Relaxed structures: CoSb2O3Br2

The amount of Pb in a sheet of CoSb2O3Br2 was varied, by putting it in place of one Sb atom in cells of 32 and 16 atoms. In each cell the atoms and the in-plane lattice relaxed.

A sheet of CoSb2O3Br2, spin-polarized, not the ground state, relaxed in r2SCAN:
16
Lattice="5.1984 0.2786 0 -0.4398 8.2069 0 0 0 19.0654" pbc="T T F"
Br 3.511 2.431 6.553
Br 3.845 6.564 7.292
Sb 1.799 0.552 7.963
Sb 1.608 4.117 7.963
O 0.89 2.291 8.488
O 3.192 0.872 9.386
Co 4.343 2.476 9.426
O 3.027 3.947 9.386
Co 4.552 6.602 9.64
O 0.67 4.852 9.679
O 0.505 7.927 9.679
O 2.807 6.509 10.577
Sb 2.089 4.683 11.103
Sb 1.898 8.247 11.103
Br 5.05 2.514 11.773
Br 0.185 6.368 12.513

A sheet of CoSb2O3Br2, spin-polarized, not the ground state, relaxed in PBEsol:
16
Lattice="5.1557 0.2763 0 -0.4347 8.1117 0 0 0 19.0654" pbc="T T F"
Br 3.462 2.402 6.559
Br 3.78 6.487 7.372
Sb 1.785 0.513 7.945
Sb 1.593 4.102 7.945
O 0.857 2.263 8.45
O 3.175 0.874 9.382
Co 4.297 2.447 9.371
O 3.014 3.891 9.382
O 0.654 4.806 9.684
Co 4.527 6.527 9.695
O 0.492 7.824 9.684
O 2.811 6.435 10.616
Sb 2.075 4.596 11.12
Sb 1.882 8.185 11.12
Br -0.112 2.211 11.694
Br 0.206 6.295 12.507

A sheet of CoSb2O3Br2, spin-polarized, not the ground state, relaxed in r2SCAN+rVV10:
16
Lattice="5.1699 0.2771 0 -0.4344 8.1057 0 0 0 19.0654" pbc="T T F"
Br 3.523 2.404 6.567
Br 3.843 6.486 7.292
Sb 1.802 0.523 7.957
Sb 1.61 4.09 7.957
O 0.907 2.264 8.482
O 3.189 0.849 9.386
Co 4.337 2.448 9.413
O 3.024 3.914 9.386
O 0.655 4.778 9.68
Co 4.512 6.522 9.653
O 0.491 7.843 9.68
O 2.772 6.428 10.584
Sb 2.069 4.602 11.108
Sb 1.878 8.169 11.108
Br 5.006 2.484 11.774
Br 0.156 6.288 12.499

A sheet of CoSb2O3Br2, spin-polarized, not the ground state, relaxed in HSE06:
16
Lattice="5.2229 0.2799 0 -0.4421 8.2497 0 0 0 19.0654" pbc="T T F"
Br 3.487 2.441 6.536
Br 3.854 6.598 7.267
Sb 1.812 0.572 7.971
Sb 1.622 4.121 7.971
O 0.881 2.302 8.474
O 3.192 0.88 9.391
Co 4.361 2.488 9.448
O 3.027 3.962 9.391
Co 4.576 6.637 9.617
O 0.687 4.883 9.675
O 0.521 7.965 9.675
O 2.833 6.543 10.592
Sb 2.091 4.724 11.094
Sb 1.901 8.273 11.094
Br 5.083 2.527 11.799
Br 0.227 6.403 12.529

A sheet of CoSb2O3Br2, spin-polarized, not the ground state, relaxed in HISS:
16
Lattice="5.2064 0.279 0 -0.4383 8.1788 0 0 0 19.0654" pbc="T T F"
Br 3.503 2.423 6.566
Br 3.859 6.543 7.279
Sb 1.809 0.56 7.98
Sb 1.62 4.094 7.98
O 0.899 2.283 8.474
O 3.177 0.866 9.391
Co 4.354 2.469 9.434
O 3.012 3.936 9.391
Co 4.557 6.581 9.631
O 0.692 4.834 9.674
O 0.528 7.904 9.674
O 2.806 6.487 10.591
Sb 2.085 4.676 11.086
Sb 1.895 8.21 11.086
Br 5.052 2.506 11.787
Br 0.201 6.347 12.499

Pb substituting for Sb in a sheet of CoSb2O3Br2, 12.5% Pb, spin-polarized, not the ground state, relaxed in r2SCAN:
32
Lattice="-5.6699 7.9997 0 -4.7042 -8.5047 0 0 0 19.0654" pbc="T T F"
Br -6.857 1.769 6.511
Br -1.725 2.257 6.523
Br -6.121 -2.195 7.307
Br -6.582 6.117 7.342
Sb -8.606 0.051 7.927
Sb -3.399 0.314 7.947
Sb -3.624 3.886 7.946
Sb -3.131 -4.347 8.055
O -3.843 -6.229 8.495
O -4.334 2.047 8.491
O -2.013 0.676 9.348
Co -6.101 1.976 9.319
O -7.328 3.394 9.339
Co -5.579 -6.239 9.406
O -6.922 -4.806 9.372
O -7.195 0.355 9.351
O -4.124 -3.665 9.646
Co -5.329 -2.197 9.631
O -4.212 -0.585 9.639
O -9.412 -0.838 9.688
O -4.547 4.667 9.675
Co -5.876 6.107 9.684
O -7.084 -2.232 10.539
O -1.851 -1.882 10.614
Sb -7.832 -4.047 11.092
Sb -7.996 -0.496 11.073
Sb -2.817 -0.233 11.085
Pb -2.606 -3.955 11.429
Br -5.436 2.049 11.695
Br -4.888 -6.298 11.765
Br -4.612 -1.978 12.535
Br -4.95 6.119 12.577

Pb substituting for Sb in a sheet of CoSb2O3Br2, 12.5% Pb, spin-polarized, not the ground state, relaxed in PBEsol:
32
Lattice="-5.6153 7.8904 0 -4.6941 -8.4135 0 0 0 19.0654" pbc="T T F"
Br -6.836 1.745 6.536
Br -1.712 2.22 6.531
Br -6.134 -2.179 7.389
Br -6.537 6.035 7.407
Sb -8.544 -0.012 7.925
Sb -3.364 0.269 7.916
Sb -3.589 3.868 7.928
Sb -3.124 -4.275 8.035
O -4.319 2.011 8.437
O -3.856 -6.162 8.468
Co -5.569 -6.19 9.342
O -1.986 0.666 9.335
Co -6.057 1.928 9.261
O -7.267 3.336 9.338
O -6.879 -4.786 9.369
O -7.14 0.342 9.362
O -4.191 -0.595 9.628
O -4.11 -3.613 9.661
Co -5.298 -2.165 9.694
O -9.362 -0.855 9.698
O -4.515 4.608 9.676
Co -5.819 6.023 9.734
O -7.025 -2.228 10.581
O -1.824 -1.864 10.664
Sb -7.954 -0.482 11.103
Sb -2.811 -0.199 11.1
Sb -3.102 4.354 11.112
Pb -2.596 -3.939 11.421
Br -5.344 2.009 11.617
Br -4.887 -6.259 11.688
Br -4.572 -1.936 12.514
Br -4.879 6.036 12.577

Pb substituting for Sb in a sheet of CoSb2O3Br2, 12.5% Pb, spin-polarized, not the ground state, relaxed in r2SCAN+rVV10:
32
Lattice="-5.6769 7.9113 0 -4.6489 -8.3675 0 0 0 19.0654" pbc="T T F"
Br -6.807 1.812 6.529
Br -1.687 2.254 6.543
Br -6.066 -2.127 7.315
Br -6.556 6.073 7.333
Sb -8.558 0.061 7.926
Sb -3.376 0.303 7.943
Sb -3.605 3.873 7.935
Sb -3.082 -4.249 8.053
O -3.774 -6.13 8.493
O -4.301 2.034 8.483
O -1.996 0.678 9.347
Co -6.064 1.997 9.308
O -7.288 3.418 9.346
Co -5.507 -6.101 9.397
O -6.861 -4.685 9.375
O -7.155 0.381 9.353
O -4.202 -0.558 9.64
O -4.107 -3.634 9.654
Co -5.312 -2.167 9.658
O -9.38 -0.79 9.685
O -4.558 4.593 9.669
Co -5.895 6.017 9.69
O -7.07 -2.169 10.546
O -1.867 -1.855 10.604
Sb -7.972 -0.435 11.076
Sb -2.809 -0.197 11.083
Sb -3.152 4.381 11.1
Pb -2.589 -3.914 11.438
Br -5.417 2.025 11.693
Br -4.861 -6.213 11.769
Br -4.619 -1.96 12.512
Br -5.001 6.03 12.551

Pb substituting for Sb in a sheet of CoSb2O3Br2, 12.5% Pb, spin-polarized, not the ground state, relaxed in HSE06:
32
Lattice="-5.7064 8.0776 0 -4.7164 -8.5748 0 0 0 19.0654" pbc="T T F"
Br -6.835 1.8 6.522
Br -1.798 2.288 6.528
Br -6.233 -2.254 7.244
Br -6.697 6.22 7.325
Sb -8.665 0.055 7.945
Sb -3.178 -4.428 8.038
Sb -3.388 0.311 7.986
Sb -3.631 3.93 7.979
O -3.866 -6.299 8.465
O -4.39 2.062 8.529
Co -6.171 2.015 9.175
O -7.206 0.395 9.311
O -7.347 3.359 9.276
O -6.955 -4.829 9.393
O -2.032 0.683 9.382
Co -5.596 -6.281 9.469
Co -5.345 -2.235 9.55
O -4.103 -3.745 9.628
O -4.2 -0.616 9.634
O -9.4 -0.799 9.683
O -4.548 4.736 9.681
Co -5.911 6.198 9.67
O -7.083 -2.223 10.562
O -1.848 -1.89 10.698
Sb -7.86 -4.018 11.09
Sb -7.996 -0.493 11.073
Sb -2.836 -0.263 11.096
Pb -2.677 -3.934 11.464
Br -5.541 2.052 11.581
Br -4.901 -6.353 11.835
Br -4.584 -2.038 12.629
Br -4.889 6.26 12.609

Pb substituting for Sb in a sheet of CoSb2O3Br2, 25% Pb, spin-polarized, not the ground state, relaxed in r2SCAN:
16
Lattice="5.1693 0.2395 0 -0.505 8.303 0 0 0 19.0654" pbc="T T F"
Br 3.455 2.344 6.476
Br 3.761 6.639 7.349
Sb 1.741 0.587 7.906
Sb 1.545 4.192 8.03
O 0.823 2.303 8.489
O 3.136 0.913 9.319
Co 4.241 2.511 9.313
O 2.989 3.921 9.331
O 0.572 4.945 9.634
Co 4.512 6.576 9.685
O 0.46 7.929 9.653
O 2.878 6.657 10.558
Sb 1.883 8.298 11.049
Pb 2.097 4.559 11.425
Br 4.925 2.529 11.703
Br 0.16 6.524 12.604

Pb substituting for Sb in a sheet of CoSb2O3Br2, 25% Pb, spin-polarized, not the ground state, relaxed in PBEsol:
16
Lattice="5.1433 0.2609 0 -0.4636 8.2057 0 0 0 19.0654" pbc="T T F"
Br 3.452 2.342 6.508
Br 3.725 6.584 7.406
Sb 1.761 0.535 7.898
Sb 1.55 4.179 8.016
O 0.819 2.275 8.454
Co 4.228 2.481 9.236
O 3.155 0.912 9.317
O 3.007 3.868 9.325
O 0.592 4.892 9.646
O 0.499 7.85 9.649
Co 4.521 6.559 9.721
O 2.898 6.581 10.623
Sb 1.903 8.24 11.087
Pb 2.092 4.5 11.414
Br 4.888 2.493 11.619
Br 0.22 6.5 12.605

Pb substituting for Sb in a sheet of CoSb2O3Br2, 25% Pb, spin-polarized, not the ground state, relaxed in r2SCAN+rVV10:
16
Lattice="5.1461 0.2186 0 -0.531 8.189 0 0 0 19.0654" pbc="T T F"
Br 3.468 2.333 6.5
Br 3.735 6.545 7.351
Sb 1.741 0.551 7.904
Sb 1.543 4.154 8.025
O 0.839 2.268 8.489
O 3.13 0.89 9.32
Co 4.234 2.484 9.302
O 2.983 3.892 9.337
O 0.545 4.849 9.637
Co 4.452 6.446 9.703
O 0.416 7.821 9.651
O 2.808 6.549 10.551
Sb 1.835 8.196 11.049
Pb 2.064 4.464 11.43
Br 4.889 2.45 11.702
Br 0.087 6.405 12.571

Pb substituting for Sb in a sheet of CoSb2O3Br2, 25% Pb, spin-polarized, not the ground state, relaxed in HSE06:
16
Lattice="5.187 0.246 0 -0.5001 8.3852 0 0 0 19.0654" pbc="T T F"
Br 3.379 2.354 6.423
Br 3.838 6.72 7.358
Sb 1.734 0.639 7.891
Sb 1.547 4.206 8.031
O 0.805 2.337 8.455
O 3.112 0.915 9.31
O 2.96 3.973 9.339
Co 4.243 2.535 9.373
O 0.552 5.006 9.626
Co 4.557 6.638 9.694
O 0.472 7.981 9.656
O 2.954 6.743 10.547
Sb 1.905 8.368 11.014
Pb 2.106 4.584 11.423
Br 4.972 2.587 11.767
Br 0.233 6.582 12.617

Pb substituting for Sb in a sheet of CoSb2O3Br2, 25% Pb, spin-polarized, not the ground state, relaxed in HISS:
16
Lattice="5.1702 0.2374 0 -0.5084 8.3034 0 0 0 19.0654" pbc="T T F"
Br 3.399 2.319 6.454
Br 3.821 6.654 7.388
Sb 1.731 0.627 7.897
Sb 1.538 4.18 8.044
O 0.82 2.317 8.453
O 3.09 0.907 9.315
O 2.942 3.942 9.34
Co 4.238 2.516 9.359
O 0.546 4.948 9.627
Co 4.532 6.563 9.718
O 0.462 7.907 9.66
O 2.915 6.68 10.533
Sb 1.887 8.295 11.001
Pb 2.102 4.533 11.416
Br 4.962 2.54 11.751
Br 0.173 6.484 12.568
